Relaxed structures: InAl3P4

In InAl3P4, a fraction x of the P atoms was replaced by As. Every composition used one cell of 8 atoms with 4 of these sites, and the atoms and the lattice relaxed.

InAl3AsP3 (Cm), relaxed in PBEsol:
{"group": "Cm", "cell": {"a": 7.94, "b": 7.951, "c": 6.861, "beta": 125.2}, "sites": [["Al", "2a", 0.0084, 0, 0.0055], ["Al", "4b", 0.4973, 0.2559, 0.4959], ["As", "2a", 0.1332, 0.5, 0.7388], ["In", "2a", 0.4963, 0, 0.0031], ["P", "2a", 0.1063, 0, 0.7392], ["P", "4b", 0.1306, 0.2373, 0.2608]]}

InAl3As2P2 (C2), relaxed in PBEsol:
{"group": "C2", "cell": {"a": 12.635, "b": 5.669, "c": 5.67, "beta": 116.45}, "sites": [["Al", "2a", 0, 0.9886, 0], ["Al", "4c", 0.25, 0.0011, 0.7619], ["As", "4c", 0.1305, 0.2366, 0.3675], ["In", "2b", 0, 0.5107, 0.5], ["P", "4c", 0.1303, 0.7626, 0.8933]]}

InAl3As3P (Cm), relaxed in PBEsol:
{"group": "Cm", "cell": {"a": 8.096, "b": 8.085, "c": 6.991, "beta": 125.23}, "sites": [["Al", "2a", 0.003, 0, 0.9945], ["Al", "4b", 0.0015, 0.244, 0.5042], ["As", "2a", 0.1323, 0.5, 0.7392], ["As", "4b", 0.1306, 0.2367, 0.2608], ["In", "2a", 0.493, 0, 0.9969], ["P", "2a", 0.1075, 0, 0.7396]]}

InAl3As4 (I-42m), relaxed in PBEsol:
{"group": "I-42m", "cell": {"a": 5.773, "c": 11.529}, "sites": [["Al", "2a", 0, 0, 0], ["Al", "4d", 0, 0.5, 0.25], ["As", "8i", 0.2373, 0.2373, 0.8697], ["In", "2b", 0, 0, 0.5]]}
